AgTaAs2 (R-3m)

This crystal was derived from AgTaN2 (R-3m; itself made from NaNbN2 by substitution) by replacing N by As.

Method
PBEsol: plane-wave DFT (VASP), gave the structure
PET-OMAD-S: machine-learned potential, relaxed for itself

Computing times, on virtual CPUs of a shared server
Method | k-points | One run
PBEsol (VASP) | 12×12×12 | 4.2 min on 1 CPU
PET-OMAD-S | n/a | under 1 s on 1 CPU
One run is the wall time to compute the 4-atom cell from scratch, at fixed geometry with those k-points, plus any analysis of its bands, orbitals and charges, which differs between methods.

The cell's proportions changed by 36% as it relaxed. A machine-learned potential finds that this structure, once disturbed, distorts and gains at least 81 meV per atom. The density of states is a broadened average over interpolated bands, and can be 20% or more from the value at the Fermi level itself. The Fermi velocity is from interpolated bands, which at times puts it 10 to 20% too low.

Structure
The crystal is trigonal (R-3m). Its primitive cell in extended XYZ format, in Å:
4
Lattice="-3.2027 0 0 1.6014 -2.7736 0 1.6014 0.9245 8.141" pbc="T T T"
As 0 -1.849 1.858
As 0 0 6.283
Ag 1.601 -0.925 4.071
Ta 0 0 0

Properties
Formation energy (eV/atom): PBEsol gives −0.058, PET-OMAD-S gives −0.045
Volume per atom (Å³): PBEsol gives 18.08, PET-OMAD-S gives 17.95
Density of states at E_F (states/eV per atom): PBEsol gives 0.39
Mean Fermi velocity (10⁵ m/s): PBEsol gives 4.1

It has no band gap in PBEsol, and the states at the Fermi level are mainly Ta d and As p.

Stability
At 0 K, PET-OMAD-S finds almost no stiffness against one strain.